Crystal record: K2TaVO6 (Fm-3m)

K2TaVO6 was derived from K2TaNbO6 (P4mm; itself made from KNbO3 by substitution) by relaxing it anew from a structure of space group Fm-3m, then replacing Nb by V.

PBEsol: plane-wave DFT (our DFT code), gave the structure
G0W0@PBEsol: many-body GW (VASP), at the PBEsol geometry
PBE+U: local-orbital DFT (SIESTA; U = 3 eV on V 3d), relaxed for itself

Computing times, on virtual CPUs of a shared Intel Xeon (Granite Rapids) server
Method | k-points | One run
PBEsol (our DFT code) | 5×5×5 | 16 s on 1 CPU
PBE+U (SIESTA) | 5×5×5 | not given
r2SCAN (our DFT code) | 5×5×5 | 14 s on 1 CPU
HSE06 (our DFT code) | 3×3×3 | 42 s on 1 CPU
G0W0@PBEsol (VASP) | 2×2×2 | not given
One run is the wall time to compute the 10-atom cell from scratch, at fixed geometry with those k-points, plus any analysis of its bands, orbitals and charges, which differs between methods.

A machine-learned potential finds that this structure, once disturbed, distorts and gains at least 51 meV per atom. The G0W0@PBEsol gap is rough, as its k-mesh is coarse.

data_K2TaVO6
_symmetry_space_group_name_H-M 'Fm-3m'
_symmetry_Int_Tables_number 225
_cell_length_a 7.761
_cell_length_b 7.761
_cell_length_c 7.761
_cell_angle_alpha 90
_cell_angle_beta 90
_cell_angle_gamma 90
loop_
_atom_site_label
_atom_site_fract_x
_atom_site_fract_y
_atom_site_fract_z
O1 0 0 0.2433
K1 0.25 0.25 0.25
V1 0 0 0
Ta1 0 0 0.5

Ta has 6 O at 1.99 Å; V has 6 O at 1.89 Å.

At 0 K, PBEsol finds it unstable, with imaginary vibration at the zone centre (down to 298i cm⁻¹).

Property | Method and value
Band gap (eV) | PBEsol gives 0.69, G0W0@PBEsol gives 1.50, PBE+U gives 0.76
Formation energy (eV/atom) | PBEsol gives −2.453
Volume per atom (Å³) | PBEsol gives 11.69, PBE+U gives 12.12
Bulk modulus (GPa) | PBEsol gives 195
Shear modulus (GPa) | PBEsol gives 115
Debye temperature from elasticity (K) | PBEsol gives 650

In PBEsol the gap is direct; the valence edge is mainly O p; the conduction edge is mainly V d and Ta d.